Relaxed structures: Ga4Se3S

One point defect at a time was put into Ga4Se3S: S vacancy; Se vacancy (site 1 of 3). The perfect cell has 32 atoms. Its lattice was held, and the atoms relaxed.

A neutral Se vacancy (site 1 of 3) in Ga4Se3S (P3m1), 32-atom cell, relaxed in PBE+D3(BJ) (GPAW):
{"group": "P3m1", "cell": {"a": 7.472, "c": 15.837}, "sites": [["Ga", "1a", 0, 0, 0.6765], ["Ga", "1a", 0, 0, 0.8315], ["Ga", "1c", "2/3", "1/3", 0.1749], ["Ga", "1c", "2/3", "1/3", 0.3293], ["Ga", "3d", 0.0001, 0.5, 0.675], ["Ga", "3d", 0.0004, 0.5002, 0.8303], ["Ga", "3d", 0.1499, 0.2998, 0.3286], ["Ga", "3d", 0.163, 0.326, 0.1717], ["S", "1c", "2/3", "1/3", 0.8957], ["S", "3d", 0.1671, 0.3342, 0.8964], ["Se", "1a", 0, 0, 0.09], ["Se", "1c", "2/3", "1/3", 0.5994], ["Se", "3d", 0.004, 0.502, 0.401], ["Se", "3d", 0.1659, 0.3318, 0.5992], ["Se", "3d", 0.5002, 0.0005, 0.0984]]}
